Crystal record: Pd5CoSi2Ge (Pm)

The starting structure is that of Pd2Si (P-62m), with 1/6 of the Pd replaced by Co and 1/3 of the Si replaced by Ge in one ordered arrangement.

PBEsol: plane-wave DFT (VASP), gave the structure
MACE-MPA-0: machine-learned potential, relaxed for itself

Computing times, on virtual CPUs of a shared server
Method | k-points | One run
PBEsol (VASP) | 6×10×6 | 1.9 min on 4 CPUs
r2SCAN (VASP) | 6×10×6 | 3.4 min on 12 CPUs
MACE-MPA-0 | n/a | under 1 s on 1 CPU
One run is the wall time to compute the 9-atom cell from scratch, at fixed geometry with those k-points, plus any analysis of its bands, orbitals and charges, which differs between methods.

The density of states is a broadened average over interpolated bands, and can be 20% or more from the value at the Fermi level itself. The properties listed below are for a state with no moment on Co.

Property | Method and value
Formation energy (eV/atom) | PBEsol gives −0.630, MACE-MPA-0 gives −0.580
Volume per atom (Å³) | PBEsol gives 13.66, MACE-MPA-0 gives 14.19
Bulk modulus (GPa) | MACE-MPA-0 gives 167
Density of states at E_F (states/eV per atom) | PBEsol gives 0.46

It has no band gap in PBEsol, and the states at the Fermi level are mainly Co d and Pd d.

At 0 K, MACE-MPA-0 finds no imaginary vibration in a supercell of 72 atoms.

The crystal is monoclinic (Pm). Its primitive cell in JSON:
{"lattice_angstrom": [[6.3984, 0.0, -0.043], [0.0, 3.5194, 0.0], [-3.2363, 0.0, 5.4802]], "species": ["Si", "Si", "Co", "Ge", "Pd", "Pd", "Pd", "Pd", "Pd"], "fractional": [[0.3308, 0.0, 0.6529], [0.0219, 0.5, 0.0204], [0.2543, 0.0, 0.2545], [0.6439, 0.0, 0.3254], [0.9952, 0.0, 0.7389], [0.7462, 0.0, 0.005], [0.5868, 0.5, 0.6078], [0.0333, 0.5, 0.4119], [0.3875, 0.5, 0.9831]]}